Relaxed structures: Si3CO8

In Si3CO8, every O atom was replaced by S or Se. Each began in the structure of Si3CO8, and the atoms and the lattice relaxed within its symmetry.

Si3CO8 (C2), relaxed in vdW-DF2 (VASP):
{"group": "C2", "cell": {"a": 7.115, "b": 11.295, "c": 4.712, "beta": 112.63}, "sites": [["C", "2b", 0, 0.0151, 0.5], ["O", "2a", 0, 0.4517, 0], ["O", "2b", 0, 0.3544, 0.5], ["O", "4c", 0.0881, 0.0832, 0.7704], ["O", "4c", 0.152, 0.9452, 0.462], ["O", "4c", 0.1908, 0.2444, 0.2035], ["Si", "2a", 0, 0.1564, 0], ["Si", "4c", 0.1419, 0.3772, 0.309]]}

Si3CO8 (C2), relaxed in r2SCAN+D3(BJ) (GPAW):
{"group": "C2", "cell": {"a": 6.995, "b": 11.155, "c": 4.633, "beta": 112.38}, "sites": [["C", "2b", 0, 0.0154, 0.5], ["O", "2a", 0, 0.4534, 0], ["O", "2b", 0, 0.3504, 0.5], ["O", "4c", 0.0876, 0.0835, 0.7681], ["O", "4c", 0.1515, 0.9457, 0.461], ["O", "4c", 0.1943, 0.2447, 0.1981], ["Si", "2a", 0, 0.1572, 0], ["Si", "4c", 0.1427, 0.3768, 0.3069]]}

Si3CS8 (C2), relaxed in r2SCAN (VASP):
{"group": "C2", "cell": {"a": 8.062, "b": 14.072, "c": 5.547, "beta": 111.09}, "sites": [["C", "2b", 0, 0.0194, 0.5], ["S", "2a", 0, 0.4669, 0], ["S", "2b", 0, 0.306, 0.5], ["S", "4c", 0.1339, 0.0905, 0.7805], ["S", "4c", 0.1548, 0.9497, 0.3939], ["S", "4c", 0.2418, 0.2456, 0.1883], ["Si", "2a", 0, 0.166, 0], ["Si", "4c", 0.1467, 0.3739, 0.3025]]}

Si3CS8 (C2), relaxed in PBEsol (VASP):
{"group": "C2", "cell": {"a": 7.997, "b": 13.994, "c": 5.497, "beta": 110.95}, "sites": [["C", "2b", 0, 0.0193, 0.5], ["S", "2a", 0, 0.4693, 0], ["S", "2b", 0, 0.3028, 0.5], ["S", "4c", 0.1368, 0.0903, 0.7802], ["S", "4c", 0.1537, 0.9501, 0.3884], ["S", "4c", 0.2453, 0.2456, 0.1862], ["Si", "2a", 0, 0.1664, 0], ["Si", "4c", 0.1473, 0.374, 0.3025]]}

Si3CS8 (C2), relaxed in HSE06 (VASP):
{"group": "C2", "cell": {"a": 8.086, "b": 14.005, "c": 5.54, "beta": 111.13}, "sites": [["C", "2a", 0, 0.9905, 0], ["S", "2a", 0, 0.2778, 0], ["S", "2b", 0, 0.4393, 0.5], ["S", "4c", 0.1325, 0.0613, 0.2799], ["S", "4c", 0.1538, 0.9212, 0.8953], ["S", "4c", 0.24, 0.2171, 0.6875], ["Si", "2b", 0, 0.1373, 0.5], ["Si", "4c", 0.1459, 0.3457, 0.8018]]}

Si3CSe8 (C2), relaxed in PBEsol (VASP):
{"group": "C2", "cell": {"a": 8.445, "b": 15.002, "c": 5.825, "beta": 110.84}, "sites": [["C", "2b", 0, 0.0193, 0.5], ["Se", "2a", 0, 0.4702, 0], ["Se", "2b", 0, 0.2988, 0.5], ["Se", "4c", 0.1426, 0.0914, 0.7838], ["Se", "4c", 0.1555, 0.9504, 0.3808], ["Se", "4c", 0.2496, 0.7452, 0.8079], ["Si", "2a", 0, 0.1677, 0], ["Si", "4c", 0.1476, 0.3739, 0.3037]]}

Si3CSe8 (C2), relaxed in vdW-DF2 (VASP):
{"group": "C2", "cell": {"a": 8.531, "b": 15.77, "c": 6.036, "beta": 111.35}, "sites": [["C", "2a", 0, 0.993, 0], ["Se", "2a", 0, 0.2713, 0], ["Se", "2b", 0, 0.4351, 0.5], ["Se", "4c", 0.1457, 0.0647, 0.285], ["Se", "4c", 0.1554, 0.9235, 0.8808], ["Se", "4c", 0.2431, 0.7166, 0.2983], ["Si", "2b", 0, 0.1395, 0.5], ["Si", "4c", 0.1515, 0.3434, 0.8089]]}

Si3CSe8 (C2), relaxed in r2SCAN+D3(BJ) (GPAW):
{"group": "C2", "cell": {"a": 8.261, "b": 15.161, "c": 5.803, "beta": 110.61}, "sites": [["C", "2b", 0, 0.0207, 0.5], ["Se", "2a", 0, 0.4662, 0], ["Se", "2b", 0, 0.299, 0.5], ["Se", "4c", 0.1448, 0.093, 0.7827], ["Se", "4c", 0.1567, 0.9508, 0.3795], ["Se", "4c", 0.2434, 0.7455, 0.8084], ["Si", "2a", 0, 0.1686, 0], ["Si", "4c", 0.1512, 0.3724, 0.305]]}

Si3CSe8 (C2), relaxed in HSE06 (VASP):
{"group": "C2", "cell": {"a": 8.571, "b": 14.988, "c": 5.887, "beta": 111.03}, "sites": [["C", "2a", 0, 0.9905, 0], ["Se", "2a", 0, 0.2742, 0], ["Se", "2b", 0, 0.4404, 0.5], ["Se", "4c", 0.1373, 0.0621, 0.2836], ["Se", "4c", 0.1559, 0.9212, 0.8896], ["Se", "4c", 0.244, 0.217, 0.692], ["Si", "2b", 0, 0.1385, 0.5], ["Si", "4c", 0.1454, 0.3457, 0.8023]]}
